Computed properties of LaCu5 (F-43m)

The starting structure is a calculated one from the Alexandria database (agm002208188).

How was it computed?
Our DFT code relaxed the cell in r2SCAN, with our DFT code's soft PAW datasets, plane waves to 500 eV, Gaussian smearing of 0.1 eV. A copy was also relaxed with PBEsol (our DFT code).

Computing times, on virtual CPUs of a shared AMD EPYC server
Method | k-points | One run
r2SCAN (our DFT code) | 9×9×9 | 29 s on 1 CPU
PBEsol (our DFT code) | 9×9×9 | 16 s on 1 CPU
rSCAN (GPAW) | 9×9×9 | not given
HSE06 (our DFT code) | 7×7×7 | 99 s on 4 CPUs
One run is the wall time to compute the 6-atom cell from scratch, at fixed geometry with those k-points, plus any analysis of its bands, orbitals and charges, which differs between methods.

The plasma energy is the unscreened one, from the bands' slopes on the Fermi surface, which was sampled on a fine grid of its own, and not on the k-mesh. It is not the plasmon's energy, which is shifted by transitions between bands. Among metals that have been measured, Drude fits to optical data mostly come within 10% of such values for simple and noble metals. They are up to about 40% lower for transition metals and their compounds, and lower still for strongly correlated ones. The resistivity is only the part that phonons cause in a perfect, ordered crystal, by the Boltzmann equation with harmonic phonons and no thermal expansion. In tests, half of 74 compounds measured 1.1 to 2 times r2SCAN's value, or 1.2 to 2.1 times PBEsol's, in part from their defects. A quarter measured more, carbides often several times as much, and a few about a third less than was computed.

Where are the atoms?
data_LaCu5
_symmetry_space_group_name_H-M 'F-43m'
_symmetry_Int_Tables_number 216
_cell_length_a 7.142
_cell_length_b 7.142
_cell_length_c 7.142
_cell_angle_alpha 90
_cell_angle_beta 90
_cell_angle_gamma 90
loop_
_atom_site_label
_atom_site_fract_x
_atom_site_fract_y
_atom_site_fract_z
Cu1 0.25 0.25 0.25
Cu2 0.1225 0.1225 0.6225
La1 0 0 0

What does the calculation predict?
Formation energy (eV/atom): r2SCAN gives −0.088, PBEsol gives −0.091
Volume per atom (Å³): r2SCAN gives 15.18, PBEsol gives 14.79
Resistivity from phonons at 300 K (mean over directions), in μΩ cm: r2SCAN gives 29.7, PBEsol gives 24.7
Drude plasma energy (mean over directions), in eV: r2SCAN gives 3.69, PBEsol gives 3.74

It has no band gap in r2SCAN. It has none in HSE06 either.

What is known of its stability?
At 0 K, r2SCAN finds no imaginary vibration in a supercell of 48 atoms.